Relaxed structures: Zr3AlC

In Zr3AlC, one Zr atom in 18 (15-fold site) was replaced by Na or Hf. All runs used one cell of 30 atoms, in which the atoms and the lattice relaxed.

Zr3AlC (Cmcm), relaxed in HSE06:
{"group": "Cmcm", "cell": {"a": 3.395, "b": 11.655, "c": 9.123}, "sites": [["Al", "4c", 0, 0.2507, 0.75], ["C", "4a", 0, 0, 0], ["Zr", "4c", 0, 0.0427, 0.25], ["Zr", "8f", 0, 0.3728, 0.0411]]}

Zr3AlC (Cmcm), relaxed in HSE12s:
{"group": "Cmcm", "cell": {"a": 3.394, "b": 11.662, "c": 9.117}, "sites": [["Al", "4c", 0, 0.2508, 0.75], ["C", "4a", 0, 0, 0], ["Zr", "4c", 0, 0.0429, 0.25], ["Zr", "8f", 0, 0.373, 0.0412]]}

Na substituting for Zr (15-fold site) in Zr3AlC (Cmcm), 1 in 18, relaxed in r2SCAN:
30
Lattice="5.1105 -5.8783 0.0035 -5.1105 -5.8783 0.0035 0 0.0054 -9.1441" pbc="T T T"
Zr 0.02 -7.348 -8.755
Zr 3.387 -7.348 -8.755
Na -3.407 -7.463 -8.749
Zr -0.017 -11.242 -6.86
Zr -1.686 -5.364 -6.863
Al -1.666 -8.863 -6.819
Al 1.704 -8.85 -6.85
Zr 1.704 -5.368 -6.84
Al -0.038 -2.985 -6.823
Zr -0.001 -7.379 -4.954
Zr 3.408 -7.379 -4.954
Zr -3.407 -7.369 -4.927
C 1.704 -5.886 -4.57
C 0.004 -0.011 -4.552
C -1.707 -5.89 -4.549
Zr -3.407 -4.391 -4.169
Zr -0.004 -4.398 -4.19
Zr 3.411 -4.398 -4.19
Al 1.704 -2.928 -2.365
Al -0.017 -8.781 -2.28
Zr -1.687 -6.397 -2.262
Zr 1.704 -6.394 -2.295
Al -1.687 -2.902 -2.283
Zr -0.016 -0.519 -2.266
Zr -3.407 -4.438 -0.374
Zr 0.033 -4.356 -0.417
Zr 3.374 -4.356 -0.417
C -0.091 -11.643 -0.006
C 1.704 -5.867 0.004
C -1.613 -5.765 -0.009

Na substituting for Zr (15-fold site) in Zr3AlC (Cmcm), 1 in 18, relaxed in PBEsol:
30
Lattice="5.0507 -5.827 0.0035 -5.0507 -5.827 0.0035 0 0.0055 -9.0687" pbc="T T T"
C 1.684 -5.809 -9.063
Na -3.367 -7.414 -8.682
Zr 0.015 -7.284 -8.685
Zr 3.352 -7.284 -8.685
Zr -0.012 -11.151 -6.801
Al -1.641 -8.791 -6.761
Al 1.684 -8.782 -6.792
Zr -1.672 -5.324 -6.804
Zr 1.684 -5.321 -6.791
Al -0.042 -2.964 -6.765
Zr -3.367 -7.306 -4.891
Zr 0 -7.312 -4.913
Zr 3.367 -7.312 -4.913
C -1.688 -5.837 -4.512
C 1.684 -5.83 -4.534
C 0.004 -0.01 -4.515
Zr -0.006 -4.353 -4.155
Zr 3.373 -4.353 -4.155
Zr -3.367 -4.351 -4.134
Al -0.007 -8.699 -2.258
Zr 1.684 -6.325 -2.273
Al -1.677 -2.872 -2.261
Al 1.684 -2.895 -2.344
Zr -1.665 -6.34 -2.246
Zr -0.018 -0.513 -2.249
Zr -3.367 -4.4 -0.372
Zr 0.034 -4.314 -0.412
Zr 3.333 -4.314 -0.412
C -0.086 -11.548 -0.003
C -1.597 -5.721 -0.006

Na substituting for Zr (15-fold site) in Zr3AlC (Cmcm), 1 in 18, relaxed in HSE06:
30
Lattice="5.0924 -5.8662 0.0033 -5.0924 -5.8662 0.0033 0 0.0052 -9.1197" pbc="T T T"
Na -3.395 -7.451 -8.73
Zr 0.027 -7.329 -8.739
Zr 3.368 -7.329 -8.739
Zr -0.031 -11.225 -6.843
Al -1.664 -8.84 -6.799
Al 1.697 -8.823 -6.832
Zr -1.666 -5.359 -6.846
Zr 1.697 -5.37 -6.821
Al -0.034 -2.974 -6.803
Zr -0.001 -7.361 -4.935
Zr 3.396 -7.361 -4.935
Zr -3.395 -7.346 -4.904
C 1.697 -5.876 -4.557
C -1.702 -5.877 -4.538
C 0.005 -0.011 -4.541
Zr -3.395 -4.385 -4.167
Zr 0.001 -4.396 -4.187
Zr 3.394 -4.396 -4.187
Al 1.697 -2.93 -2.358
Al -0.031 -8.768 -2.273
Zr -1.68 -6.369 -2.258
Zr 1.697 -6.374 -2.291
Al -1.666 -2.902 -2.276
Zr -0.017 -0.503 -2.261
Zr -3.395 -4.435 -0.363
Zr 0.035 -4.351 -0.406
Zr 3.36 -4.351 -0.406
C -0.089 -11.618 -0.007
C 1.697 -5.858 0
C -1.608 -5.751 -0.011

Na substituting for Zr (15-fold site) in Zr3AlC (Cmcm), 1 in 18, relaxed in HSE12s:
30
Lattice="5.0919 -5.8686 0.0033 -5.0919 -5.8686 0.0033 0 0.0052 -9.1154" pbc="T T T"
Na -3.395 -7.452 -8.727
Zr 0.025 -7.331 -8.735
Zr 3.37 -7.331 -8.735
Zr -0.029 -11.23 -6.84
Al -1.667 -8.843 -6.797
Al 1.697 -8.828 -6.83
Zr -1.668 -5.361 -6.844
Zr 1.697 -5.372 -6.817
Al -0.031 -2.974 -6.8
Zr -0.002 -7.362 -4.934
Zr 3.397 -7.362 -4.934
Zr -3.395 -7.348 -4.899
C 1.697 -5.88 -4.555
C -1.701 -5.879 -4.536
C 0.004 -0.01 -4.539
Zr -3.395 -4.388 -4.165
Zr 0.001 -4.399 -4.184
Zr 3.393 -4.399 -4.184
Al 1.697 -2.93 -2.357
Al -0.029 -8.771 -2.272
Zr -1.68 -6.372 -2.256
Zr 1.697 -6.377 -2.29
Al -1.669 -2.902 -2.276
Zr -0.017 -0.503 -2.259
Zr -3.395 -4.438 -0.363
Zr 0.035 -4.355 -0.406
Zr 3.359 -4.355 -0.406
C -0.09 -11.623 -0.007
C 1.697 -5.86 0
C -1.607 -5.755 -0.01

Hf substituting for Zr (15-fold site) in Zr3AlC (Cmcm), 1 in 18, relaxed in r2SCAN:
30
Lattice="5.1084 -5.8303 0.0006 -5.1084 -5.8303 0.0006 0 0.0009 -9.1447" pbc="T T T"
C -5.094 -5.841 -9.142
C -1.717 -5.841 -9.142
C 1.703 -5.831 -9.141
Hf -3.406 -7.302 -8.767
Zr -0.007 -7.323 -8.762
Zr 3.412 -7.323 -8.762
Zr 0.003 -11.147 -6.859
Al -1.718 -8.751 -6.866
Al 1.703 -8.756 -6.859
Zr -1.706 -5.317 -6.859
Zr 1.703 -5.327 -6.858
Al 0.015 -2.92 -6.866
Zr -3.406 -7.316 -4.952
Zr -0.001 -7.319 -4.956
Zr 3.407 -7.319 -4.956
C -0.001 -11.658 -4.571
C -1.702 -5.828 -4.571
C 1.703 -5.83 -4.57
Zr -3.406 -4.338 -4.189
Zr 0.001 -4.339 -4.189
Zr 3.405 -4.339 -4.189
Al -0.003 -8.733 -2.286
Zr -1.706 -6.344 -2.286
Zr 1.703 -6.342 -2.283
Al -1.699 -2.903 -2.286
Al 1.703 -2.902 -2.275
Zr 0.003 -0.513 -2.286
Zr -3.406 -4.337 -0.386
Zr -0.003 -4.344 -0.379
Zr 3.409 -4.344 -0.379

Hf substituting for Zr (15-fold site) in Zr3AlC (Cmcm), 1 in 18, relaxed in PBEsol:
30
Lattice="5.0455 -5.7834 0.0003 -5.0455 -5.7834 0.0003 0 0.0005 -9.0786" pbc="T T T"
C -5.034 -5.792 -9.076
C -1.694 -5.792 -9.076
C 1.682 -5.786 -9.076
Zr -0.006 -7.265 -8.699
Zr 3.37 -7.265 -8.699
Hf -3.364 -7.247 -8.706
Zr 0.003 -11.07 -6.809
Al -1.696 -8.691 -6.816
Al 1.682 -8.696 -6.81
Zr -1.685 -5.287 -6.81
Zr 1.682 -5.297 -6.809
Al 0.014 -2.908 -6.816
Zr -3.364 -7.259 -4.916
Zr -0.001 -7.262 -4.921
Zr 3.365 -7.262 -4.921
C -0.001 -11.564 -4.538
C -1.681 -5.781 -4.538
C 1.682 -5.784 -4.538
Zr -3.364 -4.301 -4.158
Zr 0.001 -4.303 -4.158
Zr 3.363 -4.303 -4.158
Al -0.003 -8.652 -2.269
Zr -1.685 -6.28 -2.269
Zr 1.682 -6.279 -2.267
Al -1.679 -2.869 -2.27
Al 1.682 -2.869 -2.259
Zr 0.003 -0.497 -2.27
Zr -3.364 -4.3 -0.383
Zr -0.003 -4.307 -0.376
Zr 3.367 -4.307 -0.376

Hf substituting for Zr (15-fold site) in Zr3AlC (Cmcm), 1 in 18, relaxed in HSE06:
30
Lattice="5.0893 -5.8221 0.0008 -5.0893 -5.8221 0.0008 0 0.0012 -9.1185" pbc="T T T"
C -5.079 -5.829 -9.116
C -1.706 -5.829 -9.116
C 1.696 -5.821 -9.115
Hf -3.393 -7.293 -8.747
Zr -0.005 -7.306 -8.745
Zr 3.398 -7.306 -8.745
Zr 0.004 -11.146 -6.839
Al -1.702 -8.736 -6.842
Al 1.696 -8.739 -6.839
Zr -1.7 -5.324 -6.839
Zr 1.696 -5.33 -6.838
Al 0.006 -2.914 -6.843
Zr -3.393 -7.302 -4.931
Zr 0 -7.304 -4.933
Zr 3.393 -7.304 -4.933
C -1.696 -5.82 -4.558
C 1.696 -5.821 -4.558
C 5.089 -5.82 -4.558
Zr -3.393 -4.337 -4.184
Zr 0 -4.338 -4.185
Zr 3.393 -4.338 -4.185
Al -0.002 -8.725 -2.279
Zr -1.698 -6.321 -2.279
Zr 1.696 -6.318 -2.276
Al -1.694 -2.903 -2.279
Al 1.696 -2.903 -2.273
Zr 0.002 -0.499 -2.28
Zr -3.393 -4.337 -0.377
Zr -0.003 -4.341 -0.371
Zr 3.396 -4.341 -0.371

Hf substituting for Zr (15-fold site) in Zr3AlC (Cmcm), 1 in 18, relaxed in HSE12s:
30
Lattice="5.0884 -5.8261 0.0008 -5.0884 -5.8261 0.0008 0 0.0012 -9.1126" pbc="T T T"
C -5.079 -5.832 -9.111
C -1.705 -5.832 -9.111
C 1.696 -5.825 -9.109
Hf -3.392 -7.297 -8.74
Zr -0.004 -7.309 -8.738
Zr 3.397 -7.309 -8.738
Zr 0.003 -11.152 -6.834
Al -1.701 -8.744 -6.838
Al 1.696 -8.747 -6.834
Zr -1.7 -5.326 -6.835
Zr 1.696 -5.332 -6.834
Al 0.005 -2.918 -6.839
Zr -3.392 -7.305 -4.93
Zr 0 -7.307 -4.931
Zr 3.393 -7.307 -4.931
C -1.696 -5.824 -4.555
C 1.696 -5.825 -4.555
C 5.088 -5.824 -4.555
Zr -3.392 -4.342 -4.18
Zr 0 -4.343 -4.18
Zr 3.392 -4.343 -4.18
Al -0.002 -8.729 -2.277
Zr -1.698 -6.327 -2.278
Zr 1.696 -6.324 -2.275
Al -1.694 -2.903 -2.278
Al 1.696 -2.903 -2.272
Zr 0.002 -0.501 -2.278
Zr -3.392 -4.342 -0.378
Zr -0.003 -4.346 -0.372
Zr 3.395 -4.346 -0.372
